Crystal record: C17H15AsO4 (P1)

C17H15AsO4 was built from C17H15NO4 (P1) by replacing N by As.

How was it computed?
The geometry is from r2SCAN+D3(BJ) (our DFT code, 500 eV cutoff). Single-point runs followed with the hybrid HSE06+D3(BJ) (our DFT code).

Computing times, on virtual CPUs of a shared AMD EPYC server
Method | k-points | One run
r2SCAN+D3(BJ) (our DFT code) | 3×3×3 | 2.1 min on 1 CPU
r2SCAN+D3(BJ) (VASP) | 3×3×3 | not given
MS-PBEl (VASP) | 3×3×3 | not given
r2SCAN+D3(BJ)-ATM (our DFT code) | 3×3×3 | 72 s on 1 CPU
r2SCAN0 (our DFT code) | 2×2×2 | 2.1 min on 1 CPU
HSE06+D3(BJ) (our DFT code) | 3×3×3 | 3.8 min on 2 CPUs
One run is the wall time to compute the 37-atom cell from scratch, at fixed geometry with those k-points, plus any analysis of its bands, orbitals and charges, which differs between methods. Semilocal runs correct the energies, forces and stresses of HSE06+D3(BJ) (our DFT code) for a coarse k-mesh, and a single run's time leaves them out.

The cell's proportions changed by 25% as it relaxed. The formation energy's elemental references include diamond-cubic C. The HSE06+D3(BJ) k-mesh is coarse, which can put its gap about 0.05 eV off.

What does the calculation predict?
Property | Method and value
Band gap (eV) | r2SCAN+D3(BJ) gives 3.20, HSE06+D3(BJ) gives 3.97
Formation energy (eV/atom) | r2SCAN+D3(BJ) gives −0.184
Volume per atom (Å³) | r2SCAN+D3(BJ) gives 9.45
Harmonic-mean hole mass (m_e) | r2SCAN+D3(BJ) gives 2.84, HSE06+D3(BJ) gives 2.58

In r2SCAN+D3(BJ) the gap is nearly direct; the valence edge is mainly C p; the conduction edge is mainly C p and O p. The machine-learned potential MACE-MPA-0+D3(BJ) has no result, as it relaxes the crystal to another structure.

Where are the atoms?
The crystal is triclinic (P1). Its primitive cell in fractional coordinates:
a, b, c = 5.504, 7.763, 8.478 Å; α, β, γ = 74.99°, 92.04°, 88.91°
H 0.4689 0.4341 0.1944
H 0.4594 0.9245 0.7557
H 0.6795 0.1302 0.5364
H 0.0723 0.0361 0.4518
H 0.246 0.7309 0.5835
H 0.032 0.5305 0.799
H 0.9136 0.424 0.0383
H 0.7512 0.2915 0.8371
H 0.2495 0.2748 0.9844
H 0.4385 0.3036 0.642
H 0.1176 0.2965 0.6986
H 0.0284 0.058 0.9226
H 0.1334 0.7532 0.0829
H 0.5026 0.7577 0.366
H 0.4044 0.0674 0.2103
C 0.6293 0.8831 0.7146
C 0.7522 0.9973 0.5929
C 0.9756 0.9438 0.5455
C 0.0728 0.7744 0.6187
C 0.9504 0.6599 0.7416
C 0.7286 0.7129 0.7909
C 0.6037 0.6012 0.9287
C 0.716 0.4215 0.0265
C 0.6439 0.2703 0.9464
C 0.3808 0.2813 0.8903
C 0.3082 0.2929 0.7367
C 0.711 0.0861 0.0552
C 0.9164 0.9957 0.0227
C 0.9757 0.8224 0.1118
C 0.8238 0.7381 0.2335
C 0.6183 0.8256 0.2701
C 0.5641 0.9996 0.1818
As 0.892 0.4938 0.3415
O 0.4092 0.6455 0.9734
O 0.6381 0.3887 0.1922
O 0.7671 0.4197 0.5154
O 0.1412 0.4114 0.2866